Ru3IrO8 (Pmmm)

The starting structure is that of RuO2 (P4_2/mnm), with 1/4 of the Ru replaced by Ir in one ordered arrangement.

How was it computed?
The geometry is from PBE (Quantum ESPRESSO, 45 Ry cutoff) under symmetry constraints. Values from the machine-learned potential MACE-MPA-0 and TPSS (VASP) follow a separate relaxation.

Computing times, on virtual CPUs of a shared server
Method | k-points | One run
PBE (Quantum ESPRESSO) | 11×5×5 | 1.7 min on 8 CPUs
TPSS (VASP) | 11×5×5 | not given
MACE-MPA-0 | n/a | under 1 s on 1 CPU
One run is the wall time to compute the 12-atom cell from scratch, at fixed geometry with those k-points, plus any analysis of its bands, orbitals and charges, which differs between methods.

The density of states is a broadened average over interpolated bands, and can be 20% or more from the value at the Fermi level itself. The k-mesh alone can make changes of about 3% in the density of states, so its trend here is hardly resolved.

Where are the atoms?
The crystal is orthorhombic (Pmmm). Its primitive cell in extended XYZ format, in Å:
12
Lattice="-3.139 0 0 0 0 6.3987 0 6.4003 0" pbc="T T T"
O -1.569 1.972 3.199
O -1.569 4.428 3.199
O 0 0 1.954
O 0 0 4.445
O -1.569 5.157 0
O -1.569 1.243 0
O 0 3.2 5.158
O 0 3.2 1.241
Ru 0 0 0
Ru -1.569 3.2 0
Ru 0 3.2 3.199
Ir -1.569 0 3.199

What does the calculation predict?
Property | Method and value
Formation energy (eV/atom) | PBE gives −0.972, MACE-MPA-0 gives −1.121
Bulk modulus (GPa) | MACE-MPA-0 gives 242
Density of states within 0.4 eV of E_F (states/eV per atom) | PBE gives 0.61, TPSS gives 0.55

The tight-binding model GFN1-xTB disagrees on the bulk modulus, giving 171 GPa.

What is known of its stability?
At 0 K, MACE-MPA-0 finds no imaginary vibration in a supercell of 24 atoms.